Crystal record: LaReIn5 (P4/mmm)

This crystal was built from LaMnIn5 (P4/mmm) by replacing Mn by Re.

The geometry is from PBEsol (VASP, 500 eV cutoff) under symmetry constraints. Single-point runs followed with r2SCAN+SOC (VASP). Values from the machine-learned potential MACE-MPA-0 and r2SCAN (VASP) follow a separate relaxation.

Computing times, on virtual CPUs of a shared Intel Xeon server
Method | k-points | One run
PBEsol (VASP) | 8×8×5 | 61 s on 6 CPUs
r2SCAN+SOC (VASP) | 8×8×5 | 4.6 min on 16 CPUs
r2SCAN (VASP) | 8×8×5 | 8.9 min on 12 CPUs
SCAN+rVV10 (VASP) | 8×8×5 | 3 min on 16 CPUs
TM (VASP) | 8×8×5 | 2.8 min on 6 CPUs
MACE-MPA-0 | n/a | under 1 s on 1 CPU
One run is the wall time to compute the 7-atom cell from scratch, at fixed geometry with those k-points, plus any analysis of its bands, orbitals and charges, which differs between methods.

Optical values are for the mean permittivity over polarisations, from direct transitions, broadened by 0.1 eV or more, and lack excitons, local fields and phonons. They have a k-mesh of their own (16×16×10), which can leave them a few per cent off. Free electrons have Gaussian fillings of 0.2 eV here, and an assumed damping of 0.1 eV. In tests on known metals, the reflectance of orange or red light was typically 5 points off, but up to 30 in coloured ones such as copper and gold. In tests on known crystals, the index and extinction at 193 nm were typically 0.1 off, and at times 0.6. The density of states is a broadened average over interpolated bands, and can be 20% or more from the value at the Fermi level itself.

data_LaReIn5
_symmetry_space_group_name_H-M 'P4/mmm'
_symmetry_Int_Tables_number 123
_cell_length_a 4.734
_cell_length_b 4.734
_cell_length_c 7.51
_cell_angle_alpha 90
_cell_angle_beta 90
_cell_angle_gamma 90
loop_
_atom_site_label
_atom_site_fract_x
_atom_site_fract_y
_atom_site_fract_z
Re1 0 0 0.5
In1 0.5 0.5 0
In2 0 0.5 0.3072
La1 0 0 0

Property | Method and value
Formation energy (eV/atom) | PBEsol gives −0.119, MACE-MPA-0 gives −0.103, r2SCAN gives −0.197
Volume per atom (Å³) | PBEsol gives 24.04, MACE-MPA-0 gives 25.15, r2SCAN gives 24.77
Reflectance at 589 nm (%) | PBEsol gives 53.6, r2SCAN gives 50.4
Refractive index at 589 nm | PBEsol gives 3.79, r2SCAN gives 3.60
Extinction coefficient at 193 nm | PBEsol gives 2.47, r2SCAN gives 2.52
Bulk modulus (GPa) | MACE-MPA-0 gives 65
Density of states at E_F (states/eV per atom) | PBEsol gives 0.53, r2SCAN+SOC gives 0.47, r2SCAN gives 0.49

It has no band gap in PBEsol.

At 0 K, MACE-MPA-0 finds a vibration that is very soft or unstable.